Computed properties of PbGe2C (P3m1)

PbGe2C was modelled from SnGe2C (P3m1; itself made from Ge by substitution) by replacing Sn by Pb.

How was it computed?
rev-vdW-DF2: plane-wave DFT (Quantum ESPRESSO), gave the structure
LDA: plane-wave DFT (GPAW), relaxed for itself

Computing times, on virtual CPUs of a shared server
Method | k-points | One run
rev-vdW-DF2 (Quantum ESPRESSO) | 14×14×5 | 2.3 min on 4 CPUs
LDA (GPAW) | 14×14×5 | not given
r2SCAN+rVV10 (VASP) | 14×14×5 | not given
One run is the wall time to compute the 4-atom cell from scratch, at fixed geometry with those k-points, plus any analysis of its bands, orbitals and charges, which differs between methods.

A machine-learned potential finds that this structure, once disturbed, distorts and gains at least 49 meV per atom. The density of states is a broadened average over interpolated bands, and can be 20% or more from the value at the Fermi level itself. The formation energy's elemental references include diamond-cubic C. The Fermi velocity is from interpolated bands, which at times puts it 10 to 20% too low.

What does the calculation predict?
Property | Method and value
Formation energy (eV/atom) | rev-vdW-DF2 gives 0.534, LDA gives 0.560
Volume per atom (Å³) | rev-vdW-DF2 gives 19.62, LDA gives 18.54
Density of states at E_F (states/eV per atom) | rev-vdW-DF2 gives 0.51, LDA gives 0.47
Mean Fermi velocity (10⁵ m/s) | rev-vdW-DF2 gives 6.4, LDA gives 7.1

It has no band gap in rev-vdW-DF2, and the states at the Fermi level are mainly Ge p and Pb p.

What is known of its stability?
At 0 K, local-orbital LDA in the program CP2K finds it unstable against strain. In rev-vdW-DF2 it is unstable against its elements.

Where are the atoms?
The crystal is trigonal (P3m1). Its primitive cell in fractional coordinates:
a, b, c = 3.246, 3.246, 8.598 Å; α, β, γ = 90°, 90°, 120°
C 0.3333 0.6667 0.5377
Ge 0.6667 0.3333 0.1694
Ge 0.6667 0.3333 0.4698
Pb 0.3333 0.6667 0.8232